Crystal record: Sn7Pb (P-43m)

This crystal was derived from Sn (Fd-3m) by replacing 12.5% of the Sn by Pb in an ordered pattern.

How was it computed?
The geometry is from r2SCAN (our DFT code, 500 eV cutoff) under symmetry constraints. Values from the hybrid HSE06 (our DFT code) and PBEsol (our DFT code) follow a separate relaxation.

Computing times, on virtual CPUs of a shared AMD EPYC server
Method | k-points | One run
r2SCAN (our DFT code) | 6×6×6 | 58 s on 1 CPU
PBEsol (our DFT code) | 6×6×6 | 42 s on 1 CPU
revTPSS (VASP) | 6×6×6 | not given
HSE06 (our DFT code) | 5×5×5 | 64 s on 6 CPUs
One run is the wall time to compute the 8-atom cell from scratch, at fixed geometry with those k-points, plus any analysis of its bands, orbitals and charges, which differs between methods.

HSE06 tends to make a metal's bands too wide and its moments too large, so a GGA is often nearer to measurement. The density of states is a broadened average over interpolated bands, and can be 20% or more from the value at the Fermi level itself.

Where are the atoms?
data_Sn7Pb
_symmetry_space_group_name_H-M 'P-43m'
_symmetry_Int_Tables_number 215
_cell_length_a 6.614
_cell_length_b 6.614
_cell_length_c 6.614
_cell_angle_alpha 90
_cell_angle_beta 90
_cell_angle_gamma 90
loop_
_atom_site_label
_atom_site_fract_x
_atom_site_fract_y
_atom_site_fract_z
Pb1 0.5 0.5 0.5
Sn1 0 0 0.5
Sn2 0.2468 0.2468 0.7532

What is known of its stability?
At 0 K, r2SCAN finds no imaginary vibration at the zone centre. In r2SCAN it is unstable against its elements.

What does the calculation predict?
Property | Method and value
Formation energy (eV/atom) | r2SCAN gives 0.033, HSE06 gives 0.044, PBEsol gives 0.048
Volume per atom (Å³) | r2SCAN gives 36.17, HSE06 gives 35.97, PBEsol gives 35.74
Bulk modulus (GPa) | HSE06 gives 41, PBEsol gives 40
Density of states within 0.4 eV of E_F (states/eV per atom) | r2SCAN gives 0.09, HSE06 gives 0.07, PBEsol gives 0.12
Shear modulus (GPa) | HSE06 gives 24, PBEsol gives 20
Debye temperature from elasticity (K) | HSE06 gives 200, PBEsol gives 183

It has no band gap in r2SCAN, and the states at the Fermi level are mainly Sn p. It has none in HSE06 either.